Relaxed structures: Ge6SnTe8

In Ge6SnTe8, every Sn atom was replaced by Ti, Nb or Pb. Each began in the structure of Ge6SnTe8, and the atoms and the lattice relaxed within its symmetry.

Ge6TiTe8 (R-3), relaxed in rev-vdW-DF2 (VASP):
{"group": "R-3", "cell": {"a": 9.655, "c": 16.747}, "sites": [["Ge", "18f", 0.008, 0.2525, 0.3652], ["Te", "6c", 0, 0, 0.283], ["Te", "18f", 0.0342, 0.7803, 0.098], ["Ti", "3a", 0, 0, 0]]}

Ge6NbTe8 (R-3), relaxed in rev-vdW-DF2 (VASP):
{"group": "R-3", "cell": {"a": 9.698, "c": 16.723}, "sites": [["Ge", "18f", 0.0088, 0.2521, 0.3638], ["Nb", "3a", 0, 0, 0], ["Te", "6c", 0, 0, 0.282], ["Te", "18f", 0.0355, 0.7797, 0.0986]]}

Ge6PbTe8 (R-3), unstable to distortion according to a learned potential, relaxed in rev-vdW-DF2 (VASP):
{"group": "R-3", "cell": {"a": 10.182, "c": 15.342}, "sites": [["Ge", "18f", 0.0025, 0.7762, 0.6231], ["Pb", "3a", 0, 0, 0], ["Te", "6c", 0, 0, 0.2738], ["Te", "18f", 0.0291, 0.7384, 0.1001]]}
